Relaxed structures: SnSiGe2

The amount of Sb in SnSiGe2 was varied, by putting it in place of one Sn atom in cells of 36 and 16 atoms. In each cell the atoms and the lattice relaxed.

Sb substituting for Sn in SnSiGe2 (P3m1), 11.1% Sb, relaxed in PBE (GPAW):
{"group": "R3m", "cell": {"a": 12.498, "c": 20.68}, "sites": [["Ge", "9b", 0.2198, 0.4397, 0.3074], ["Ge", "9b", 0.2206, 0.1103, 0.9728], ["Ge", "9b", 0.2213, 0.1107, 0.3076], ["Ge", "9b", 0.2216, 0.4432, 0.5181], ["Ge", "9b", 0.2217, 0.1108, 0.519], ["Ge", "9b", 0.2217, 0.1108, 0.1864], ["Sb", "3a", 0, 0, 0.6886], ["Si", "3a", 0, 0, 0.1505], ["Si", "3a", 0, 0, 0.484], ["Si", "3a", 0, 0, 0.8174], ["Si", "18c", 0, 0.3325, 0.1507], ["Sn", "3a", 0, 0, 0.0232], ["Sn", "3a", 0, 0, 0.357], ["Sn", "18c", 0.0002, 0.3307, 0.0235]]}

Sb substituting for Sn in SnSiGe2 (P3m1), 25% Sb, relaxed in PBE (GPAW):
16
Lattice="-4.1706 -0.0012 -6.881 4.1706 -0.0012 -6.881 4.1706 -7.2319 -0.0012" pbc="T T T"
Ge 2.083 -6.026 -10.693
Ge 0 -2.418 -10.666
Si 4.171 -7.231 -9.996
Si 2.099 -3.616 -10.006
Sn 2.131 -3.6 -7.386
Sb 4.171 -7.226 -7.329
Ge 0 -2.473 -6.363
Ge 2.023 -5.999 -6.332
Ge 6.318 -5.999 -6.332
Ge 4.171 -2.402 -6.293
Ge 0 -2.411 -3.852
Ge 2.087 -6.024 -3.812
Si 2.072 -3.615 -3.125
Si 0 -0.01 -3.137
Sn 2.04 -3.598 -0.505
Sn 0 -0.044 -0.517
